Monoclinic Hf2SSe2Te from first principles

The starting structure is that of HfS2 (P-3m1), with 1/2 of the S replaced by Se and 1/4 of the S replaced by Te in one ordered arrangement.

How was it computed?
GPAW relaxed the cell in PBE+D3(BJ), with GPAW's PBE PAW data sets, plane waves to 450 eV, Gaussian smearing of 0.1 eV, D3(BJ) dispersion.

Computing times, on virtual CPUs of a shared server
Method | k-points | One run
PBE+D3(BJ) (GPAW) | 8×5×8 | 7.9 min on 8 CPUs
One run is the wall time to compute the 12-atom cell from scratch, at fixed geometry with those k-points, plus any analysis of its bands, orbitals and charges, which differs between methods.

The density of states is a broadened average over interpolated bands, and can be 20% or more from the value at the Fermi level itself. The orbitals' densities at the program's own Fermi level add up to more than the PBE+D3(BJ) density of states. Two such values in three are over 10% too low, and some by half. The formation energy's elemental references include the S8 molecule.

What does the calculation predict?
Method | Formation energy (eV/atom) | Volume per atom (Å³) | Density of states within 0.4 eV of E_F (states/eV per atom)
PBE+D3(BJ) | −1.287 | 25.06 | 0.15

It has no band gap in PBE+D3(BJ), and the states at the Fermi level are mainly Hf d and Te p.

Where are the atoms?
The crystal is monoclinic (Cm). Its primitive cell in POSCAR format:
Hf2SSe2Te
1.0
0 3.7316 0
-6.4522 0 -0.0052
2.8853 -1.8658 12.4897
S Se Te Hf
2 4 2 4
Direct
0.0626 0.7327 0.1251
0.449 0.8011 0.8979
0.6817 0.0089 0.3634
0.1807 0.51 0.3614
0.5677 0.2412 0.1353
0.8079 0.457 0.6158
0.9315 0.284 0.8629
0.3192 0.9655 0.6384
0.0052 0.007 0.0104
0.5071 0.5277 0.0143
0.7431 0.7283 0.4861
0.2444 0.2366 0.4889